Cubic SrMgAgBi from first principles

This crystal was derived from SrCaAgBi (F-43m) by replacing Ca by Mg.

Method
r2SCAN: meta-GGA DFT (VASP), gave the structure
PBEsol: plane-wave DFT (VASP), relaxed for itself
PET-OMAD-S: machine-learned potential, relaxed for itself

Computing times, on virtual CPUs of a shared Intel Xeon server
Method | k-points | One run
r2SCAN (VASP) | 8×8×8 | 77 s on 1 CPU
PBEsol (VASP) | 8×8×8 | 35 s on 1 CPU
SCAN (VASP) | 8×8×8 | 1.9 min on 1 CPU
HSE06 (VASP) | 8×8×8 | 6.2 min on 12 CPUs
HSE12s (VASP) | 5×5×5 | 4.9 min on 8 CPUs
PET-OMAD-S | n/a | under 1 s on 1 CPU
One run is the wall time to compute the 4-atom cell from scratch, at fixed geometry with those k-points, plus any analysis of its bands, orbitals and charges, which differs between methods. HSE06 (VASP) takes its exact exchange from every second k-point along each axis.

r2SCAN: This metal's shear constants change too much with the k-mesh or smearing to give. The thermal expansion is from quasi-harmonic theory to first order, for the perfect crystal. Against 85 measured crystals, PBEsol's mean coefficient was typically 8% off in insulators and 12% in metals, mostly too low, and one time in ten a quarter off or more. The phonons were computed in supercells, with k-meshes of their own and a smearing of 0.3 eV. The heat capacity is that of harmonic phonons and any free electrons at the static lattice, with the work of expansion. Against 97 measured crystals, PBEsol's heat capacity was typically 1.5% off, and one time in ten 5% or more.

Structure
The crystal is cubic (F-43m). Its primitive cell in extended XYZ format, in Å:
4
Lattice="0 3.7949 3.7949 3.7949 0 3.7949 3.7949 3.7949 0" pbc="T T T"
Mg 3.795 3.795 3.795
Sr 0 0 0
Ag 5.692 5.692 5.692
Bi 1.897 1.897 1.897

Stability
At 0 K, PBEsol finds no imaginary vibration at the zone centre.

Properties
Property | r2SCAN | PBEsol | PET-OMAD-S
Formation energy (eV/atom) | −0.352 | −0.341 | −0.347
Volume per atom (Å³) | 27.33 | 26.34 | 26.17
Mean linear thermal expansion coefficient at 300 K (10⁻⁶/K) | n/a | 28.3 | n/a
Heat capacity at constant pressure at 300 K (J/(K·mol of atoms)) | n/a | 26.1 | n/a

It has no band gap in r2SCAN.